Relaxed structures: Co2PtNiSi2

In Co2PtNiSi2, a fraction x of the Si atoms was replaced by Al. Every composition used one cell of 12 atoms with 4 of these sites, and the atoms and the lattice relaxed.

Co2PtNiSi2 (P-4m2), relaxed in PBEsol (our DFT code):
{"group": "P-4m2", "cell": {"a": 3.78, "c": 5.342}, "sites": [["Co", "1b", 0.5, 0.5, 0], ["Co", "1d", 0, 0, 0.5], ["Ni", "1a", 0, 0, 0], ["Pt", "1c", 0.5, 0.5, 0.5], ["Si", "2g", 0, 0.5, 0.7635]]}

Co2PtNiSi2 (P-4m2), relaxed in HISS (our DFT code):
{"group": "P-4m2", "cell": {"a": 3.749, "c": 5.302}, "sites": [["Co", "1b", 0.5, 0.5, 0], ["Co", "1d", 0, 0, 0.5], ["Ni", "1a", 0, 0, 0], ["Pt", "1c", 0.5, 0.5, 0.5], ["Si", "2g", 0, 0.5, 0.7636]]}

Co4Pt2Ni2AlSi3 (Fmm2), relaxed in r2SCAN (our DFT code):
{"group": "Fmm2", "cell": {"a": 7.614, "b": 7.639, "c": 10.783}, "sites": [["Al", "4a", 0, 0, 0.3662], ["Co", "8c", 0, 0.2413, 0.7476], ["Co", "8d", 0.246, 0, 0.004], ["Ni", "8d", 0.2433, 0, 0.747], ["Pt", "8c", 0, 0.2488, 0.0011], ["Si", "4a", 0, 0, 0.871], ["Si", "8b", 0.25, 0.25, 0.1317]]}

Co2PtNiAlSi (I212121), relaxed in LDA (VASP):
{"group": "I2_12_12_1", "cell": {"a": 5.344, "b": 5.438, "c": 10.704}, "sites": [["Al", "4c", 0, 0.25, 0.1117], ["Co", "4a", 0.2434, 0, 0.75], ["Co", "4b", 0.25, 0.4761, 0.5], ["Ni", "4b", 0.25, 0.0181, 0.5], ["Pt", "4a", 0.247, 0.5, 0.25], ["Si", "4c", 0, 0.25, 0.6235]]}

Co2PtNiAlSi (I212121), relaxed in HISS (our DFT code):
{"group": "I2_12_12_1", "cell": {"a": 5.362, "b": 5.413, "c": 10.723}, "sites": [["Al", "4c", 0, 0.25, 0.8859], ["Co", "4a", 0.2441, 0.5, 0.25], ["Co", "4b", 0.25, 0.0198, 0.5], ["Ni", "4b", 0.25, 0.4841, 0.5], ["Pt", "4a", 0.2466, 0, 0.25], ["Si", "4c", 0, 0.25, 0.3785]]}

Co2PtNiAlSi (I212121), relaxed in HSE06 (our DFT code):
{"group": "I2_12_12_1", "cell": {"a": 5.387, "b": 5.447, "c": 10.768}, "sites": [["Al", "4c", 0, 0.25, 0.8859], ["Co", "4a", 0.2439, 0.5, 0.25], ["Co", "4b", 0.25, 0.0206, 0.5], ["Ni", "4b", 0.25, 0.4836, 0.5], ["Pt", "4a", 0.2481, 0, 0.25], ["Si", "4c", 0, 0.25, 0.3775]]}

Co2PtNiAl2 (P-4m2), spin-polarized, relaxed in PBEsol (our DFT code):
{"group": "P-4m2", "cell": {"a": 3.879, "c": 5.534}, "sites": [["Al", "2g", 0, 0.5, 0.7629], ["Co", "1b", 0.5, 0.5, 0], ["Co", "1d", 0, 0, 0.5], ["Ni", "1a", 0, 0, 0], ["Pt", "1c", 0.5, 0.5, 0.5]]}

Co2PtNiAl2 (P-4m2), spin-polarized, relaxed in HISS (our DFT code) (doubtful):
{"group": "P-4m2", "cell": {"a": 3.976, "c": 5.775}, "sites": [["Al", "2g", 0, 0.5, 0.7571], ["Co", "1b", 0.5, 0.5, 0], ["Co", "1d", 0, 0, 0.5], ["Ni", "1a", 0, 0, 0], ["Pt", "1c", 0.5, 0.5, 0.5]]}

Co2PtNiAl2 (P-4m2), spin-polarized, relaxed in HSE06 (our DFT code) (doubtful):
{"group": "P-4m2", "cell": {"a": 3.979, "c": 5.764}, "sites": [["Al", "2g", 0, 0.5, 0.7578], ["Co", "1b", 0.5, 0.5, 0], ["Co", "1d", 0, 0, 0.5], ["Ni", "1a", 0, 0, 0], ["Pt", "1c", 0.5, 0.5, 0.5]]}
